Relaxed structures: Sr3Nb2S7

In Sr3Nb2S7 at 1 GPa, every Nb atom was replaced by Ru, Ta or Pt. Each began in the structure of Sr3Nb2S7, and the atoms and the lattice relaxed at 1 GPa within its symmetry.

Sr3Ru2S7 (C2/m), at 1 GPa, relaxed in PBEsol:
{"group": "C2/m", "cell": {"a": 6.158, "b": 6.268, "c": 13.074, "beta": 102.83}, "sites": [["Ru", "4i", 0.1264, 0, 0.2224], ["S", "2a", 0, 0, 0], ["S", "4i", 0.2038, 0, 0.4043], ["S", "8j", 0.1906, 0.2183, 0.8199], ["Sr", "2b", 0, 0.5, 0], ["Sr", "4i", 0.1792, 0.5, 0.3674]]}

Sr3Ta2S7 (C2/m), at 1 GPa, relaxed in PBEsol:
{"group": "C2/m", "cell": {"a": 6.705, "b": 6.701, "c": 12.521, "beta": 105.52}, "sites": [["S", "2a", 0, 0, 0], ["S", "4i", 0.2011, 0, 0.4026], ["S", "8j", 0.1519, 0.2501, 0.8045], ["Sr", "2b", 0, 0.5, 0], ["Sr", "4i", 0.1814, 0.5, 0.3616], ["Ta", "4i", 0.1002, 0, 0.1998]]}

Sr3Pt2S7 (C2/m), at 1 GPa, relaxed in PBEsol:
{"group": "C2/m", "cell": {"a": 6.52, "b": 6.519, "c": 12.403, "beta": 105.16}, "sites": [["Pt", "4i", 0.1093, 0, 0.2186], ["S", "2a", 0, 0, 0], ["S", "4i", 0.2072, 0, 0.4104], ["S", "8j", 0.164, 0.2498, 0.8276], ["Sr", "2b", 0, 0.5, 0], ["Sr", "4i", 0.1727, 0.5, 0.3461]]}
